Relaxed structures: Rb3NbO4

In Rb3NbO4, every Rb atom was replaced by K, Cs or Tl. Each began in the structure of Rb3NbO4, and the atoms and the lattice relaxed within its symmetry.

Rb3NbO4 (I-42m), relaxed in BEEF-vdW (VASP):
{"group": "I-42m", "cell": {"a": 6.062, "c": 11.139}, "sites": [["Nb", "2b", 0, 0, 0.5], ["O", "8i", 0.1792, 0.1792, 0.5959], ["Rb", "2a", 0, 0, 0], ["Rb", "4d", 0, 0.5, 0.25]]}

Rb3NbO4 (I-42m), relaxed in LDA (SIESTA):
{"group": "I-42m", "cell": {"a": 5.79, "c": 10.781}, "sites": [["Nb", "2b", 0, 0, 0.5], ["O", "8i", 0.1864, 0.1864, 0.5982], ["Rb", "2a", 0, 0, 0], ["Rb", "4d", 0, 0.5, 0.25]]}

K3NbO4 (I-42m), relaxed in PBEsol (VASP):
{"group": "I-42m", "cell": {"a": 5.654, "c": 10.703}, "sites": [["K", "2a", 0, 0, 0], ["K", "4d", 0, 0.5, 0.25], ["Nb", "2b", 0, 0, 0.5], ["O", "8i", 0.1902, 0.1902, 0.5997]]}

K3NbO4 (I-42m), relaxed in r2SCAN (VASP):
{"group": "I-42m", "cell": {"a": 5.69, "c": 10.72}, "sites": [["K", "2a", 0, 0, 0], ["K", "4d", 0, 0.5, 0.25], ["Nb", "2b", 0, 0, 0.5], ["O", "8i", 0.1893, 0.1893, 0.5994]]}

Cs3NbO4 (I-42m), unstable to distortion according to a learned potential, relaxed in PBEsol (VASP):
{"group": "I-42m", "cell": {"a": 6.12, "c": 11.439}, "sites": [["Cs", "2a", 0, 0, 0], ["Cs", "4d", 0, 0.5, 0.25], ["Nb", "2b", 0, 0, 0.5], ["O", "8i", 0.1759, 0.1759, 0.5933]]}

Cs3NbO4 (I-42m), unstable to distortion according to a learned potential, relaxed in r2SCAN (VASP):
{"group": "I-42m", "cell": {"a": 6.194, "c": 11.531}, "sites": [["Cs", "2a", 0, 0, 0], ["Cs", "4d", 0, 0.5, 0.25], ["Nb", "2b", 0, 0, 0.5], ["O", "8i", 0.174, 0.174, 0.5925]]}

Tl3NbO4 (I-42m), unstable to distortion according to a learned potential, relaxed in PBEsol (VASP):
{"group": "I-42m", "cell": {"a": 5.675, "c": 10.956}, "sites": [["Nb", "2b", 0, 0, 0.5], ["O", "8i", 0.1889, 0.1889, 0.5979], ["Tl", "2a", 0, 0, 0], ["Tl", "4d", 0, 0.5, 0.25]]}

Tl3NbO4 (I-42m), unstable to distortion according to a learned potential, relaxed in r2SCAN (VASP):
{"group": "I-42m", "cell": {"a": 5.725, "c": 11.029}, "sites": [["Nb", "2b", 0, 0, 0.5], ["O", "8i", 0.1875, 0.1875, 0.5972], ["Tl", "2a", 0, 0, 0], ["Tl", "4d", 0, 0.5, 0.25]]}

Tl3NbO4 (I-42m), unstable to distortion according to a learned potential, relaxed in BEEF-vdW (VASP):
{"group": "I-42m", "cell": {"a": 5.883, "c": 11.291}, "sites": [["Nb", "2b", 0, 0, 0.5], ["O", "8i", 0.1836, 0.1836, 0.5956], ["Tl", "2a", 0, 0, 0], ["Tl", "4d", 0, 0.5, 0.25]]}

Tl3NbO4 (I-42m), unstable to distortion according to a learned potential, relaxed in LDA (SIESTA):
{"group": "I-42m", "cell": {"a": 5.605, "c": 10.841}, "sites": [["Nb", "2b", 0, 0, 0.5], ["O", "8i", 0.1914, 0.1914, 0.5988], ["Tl", "2a", 0, 0, 0], ["Tl", "4d", 0, 0.5, 0.25]]}

Cs3NbO4 (I-42m), held on the lattice of Rb3NbO4, relaxed in HSE06 (VASP):
{"group": "I-42m", "cell": {"a": 5.945, "c": 11.131}, "sites": [["Cs", "2a", 0, 0, 0], ["Cs", "4d", 0, 0.5, 0.25], ["Nb", "2b", 0, 0, 0.5], ["O", "8i", 0.1792, 0.1792, 0.5942]]}

Cs3NbO4 (I-42m), held on the lattice of Rb3NbO4, relaxed in PBEsol (VASP):
{"group": "I-42m", "cell": {"a": 5.885, "c": 11.04}, "sites": [["Cs", "2a", 0, 0, 0], ["Cs", "4d", 0, 0.5, 0.25], ["Nb", "2b", 0, 0, 0.5], ["O", "8i", 0.182, 0.182, 0.5953]]}

Cs3NbO4 (I-42m), held on the lattice of Rb3NbO4, relaxed in r2SCAN (VASP):
{"group": "I-42m", "cell": {"a": 5.937, "c": 11.077}, "sites": [["Cs", "2a", 0, 0, 0], ["Cs", "4d", 0, 0.5, 0.25], ["Nb", "2b", 0, 0, 0.5], ["O", "8i", 0.1807, 0.1807, 0.5947]]}
